Relaxed structures: CuAlSe2

In CuAlSe2, one Cu atom in 8 was replaced by Ni, Zn or Pb. All runs used one cell of 32 atoms, in which the atoms and the lattice relaxed.

Ni substituting for Cu in CuAlSe2 (P-4m2), 1 in 8, spin-polarized, relaxed in r2SCAN+D3(BJ):
{"group": "I-42m", "cell": {"a": 10.875, "c": 11.344}, "sites": [["Al", "8f", 0, 0.2454, 0], ["Al", "8g", 0, 0.2512, 0.5], ["Cu", "2b", 0, 0, 0.5], ["Cu", "4c", 0, 0.5, 0], ["Cu", "8i", 0.2471, 0.2471, 0.9961], ["Ni", "2a", 0, 0, 0], ["Se", "8i", 0.122, 0.122, 0.8624], ["Se", "8i", 0.1255, 0.1255, 0.3663], ["Se", "16j", 0.1249, 0.3731, 0.1328]]}

Ni substituting for Cu in CuAlSe2 (P-4m2), 1 in 8, spin-polarized, relaxed in rVV10:
{"group": "I-42m", "cell": {"a": 11.04, "c": 11.416}, "sites": [["Al", "8f", 0, 0.2439, 0], ["Al", "8g", 0, 0.2516, 0.5], ["Cu", "2b", 0, 0, 0.5], ["Cu", "4c", 0, 0.5, 0], ["Cu", "8i", 0.2464, 0.2464, 0.9955], ["Ni", "2a", 0, 0, 0], ["Se", "8i", 0.1216, 0.1216, 0.8587], ["Se", "8i", 0.1256, 0.1256, 0.3637], ["Se", "16j", 0.1246, 0.3727, 0.1354]]}

Ni substituting for Cu in CuAlSe2 (P-4m2), 1 in 8, spin-polarized, relaxed in r2SCAN+rVV10:
{"group": "I-42m", "cell": {"a": 10.891, "c": 11.42}, "sites": [["Al", "8f", 0, 0.2452, 0], ["Al", "8g", 0, 0.2512, 0.5], ["Cu", "2b", 0, 0, 0.5], ["Cu", "4c", 0, 0.5, 0], ["Cu", "8i", 0.2472, 0.2472, 0.9961], ["Ni", "2a", 0, 0, 0], ["Se", "8i", 0.122, 0.122, 0.8631], ["Se", "8i", 0.1254, 0.1254, 0.3669], ["Se", "16j", 0.1248, 0.3731, 0.1321]]}

Zn substituting for Cu in CuAlSe2 (P-4m2), 1 in 8, spin-polarized, relaxed in r2SCAN+D3(BJ):
{"group": "I-42m", "cell": {"a": 11.14, "c": 11.047}, "sites": [["Al", "8f", 0, 0.2623, 0], ["Al", "8g", 0, 0.2472, 0.5], ["Cu", "2b", 0, 0, 0.5], ["Cu", "4c", 0, 0.5, 0], ["Cu", "8i", 0.2495, 0.2495, 0.5052], ["Se", "8i", 0.1257, 0.1257, 0.3658], ["Se", "8i", 0.1259, 0.1259, 0.8708], ["Se", "16j", 0.1203, 0.372, 0.6365], ["Zn", "2a", 0, 0, 0]]}

Zn substituting for Cu in CuAlSe2 (P-4m2), 1 in 8, spin-polarized, relaxed in rVV10:
{"group": "I-42m", "cell": {"a": 11.319, "c": 11.126}, "sites": [["Al", "8f", 0, 0.2631, 0], ["Al", "8g", 0, 0.2468, 0.5], ["Cu", "2b", 0, 0, 0.5], ["Cu", "4c", 0, 0.5, 0], ["Cu", "8i", 0.2499, 0.2499, 0.0055], ["Se", "8i", 0.1257, 0.1257, 0.8677], ["Se", "8i", 0.1259, 0.1259, 0.3631], ["Se", "16j", 0.1197, 0.3715, 0.6395], ["Zn", "2a", 0, 0, 0]]}

Zn substituting for Cu in CuAlSe2 (P-4m2), 1 in 8, spin-polarized, relaxed in r2SCAN+rVV10:
{"group": "I-42m", "cell": {"a": 11.158, "c": 11.104}, "sites": [["Al", "8f", 0, 0.2623, 0], ["Al", "8g", 0, 0.2472, 0.5], ["Cu", "2b", 0, 0, 0.5], ["Cu", "4c", 0, 0.5, 0], ["Cu", "8i", 0.2495, 0.2495, 0.5052], ["Se", "8i", 0.1258, 0.1258, 0.3663], ["Se", "8i", 0.1259, 0.1259, 0.8712], ["Se", "16j", 0.1203, 0.3721, 0.6361], ["Zn", "2a", 0, 0, 0]]}

Pb substituting for Cu in CuAlSe2 (P-4m2), 1 in 8, relaxed in r2SCAN+D3(BJ):
32
Lattice="7.5298 0 5.8023 -0.2551 7.8163 6.1886 -0.2551 -7.8163 6.1886" pbc="T T T"
Se 5.454 -0.002 4.265
Se 1.705 -0.002 4.61
Cu -0.206 -3.522 5.833
Cu -0.206 3.519 5.833
Al 1.728 -1.927 6.054
Al 1.728 1.924 6.054
Cu 4.456 -0.002 6.567
Se -0.112 -5.515 7.391
Se -0.112 5.511 7.391
Se 3.663 -2.066 7.46
Se 3.663 2.062 7.46
Se -0.199 -1.922 7.662
Se -0.199 1.918 7.662
Pb 6.686 -0.002 8.305
Se 5.253 -3.848 10.442
Se 5.253 3.844 10.442
Se 1.45 -3.957 10.607
Se 1.45 3.953 10.607
Se 1.297 -0.002 10.652
Se 5.04 -0.002 10.776
Al 5.402 -5.862 11.871
Cu 7.27 -0.002 11.942
Al 5.402 5.858 11.871
Al 1.45 -1.962 12.042
Al 1.45 1.958 12.042
Cu 3.447 -3.904 12.069
Cu 3.447 3.9 12.069
Al 5.285 -1.996 12.156
Al 5.285 1.992 12.156
Cu 3.072 -0.002 12.33
Se 3.373 -2.009 13.66
Se 3.373 2.005 13.66

Pb substituting for Cu in CuAlSe2 (P-4m2), 1 in 8, relaxed in rVV10:
32
Lattice="7.7441 0 5.7312 -0.2098 7.9688 6.0444 -0.2098 -7.9688 6.0444" pbc="T T T"
Se 1.851 -0.002 4.447
Cu -0.14 -3.474 5.602
Cu -0.14 3.47 5.602
Al 1.817 -1.952 5.94
Al 1.817 1.948 5.94
Cu -0.118 -0.002 6.046
Cu 4.637 -0.002 6.477
Se -0.102 -5.555 7.219
Se -0.102 5.551 7.219
Se 3.697 -5.898 7.412
Se 3.737 -2.064 7.407
Se 3.737 2.06 7.407
Se 3.697 5.894 7.412
Se -0.206 -1.965 7.575
Se -0.206 1.961 7.575
Pb 6.985 -0.002 8.211
Se 5.495 -3.903 10.156
Se 5.495 3.899 10.156
Se 1.64 -4.035 10.304
Se 1.415 -0.002 10.344
Se 1.64 4.031 10.304
Se 5.214 -0.002 10.61
Al 5.63 -5.98 11.584
Al 5.63 5.976 11.584
Cu 3.7 -4.05 11.844
Al 1.567 -2.013 11.754
Al 1.567 2.009 11.754
Cu 3.7 4.046 11.844
Al 5.473 -2.043 11.975
Al 5.473 2.039 11.975
Cu 3.119 -0.002 12.162
Se 5.214 -0.002 16.185

Pb substituting for Cu in CuAlSe2 (P-4m2), 1 in 8, relaxed in r2SCAN+rVV10:
32
Lattice="7.5162 0 5.8245 -0.277 7.8218 6.2414 -0.277 -7.8218 6.2414" pbc="T T T"
Se 5.428 -0.002 4.298
Se 1.682 -0.002 4.656
Cu -0.229 -3.529 5.89
Cu -0.229 3.525 5.89
Al 1.707 -1.93 6.103
Al 1.707 1.926 6.103
Cu 4.436 -0.002 6.604
Se -0.129 -5.527 7.452
Se 3.65 -2.071 7.505
Se 3.65 2.067 7.505
Se -0.129 5.523 7.452
Se -0.219 -1.922 7.714
Se -0.219 1.919 7.714
Pb 6.66 -0.002 8.35
Se 5.211 -3.854 10.522
Se 5.211 3.85 10.522
Se 1.402 -3.958 10.706
Se 1.251 -0.002 10.744
Se 1.402 3.954 10.706
Se 5.005 -0.002 10.836
Al 5.364 -5.867 11.957
Cu 7.233 -0.002 12.011
Al 5.364 5.863 11.957
Al 1.406 -1.96 12.141
Al 1.406 1.956 12.141
Cu 3.41 -3.907 12.158
Al 5.247 -1.993 12.228
Al 5.247 1.989 12.228
Cu 3.41 3.903 12.158
Cu 3.048 -0.002 12.404
Se 3.342 -2.006 13.747
Se 3.342 2.002 13.747
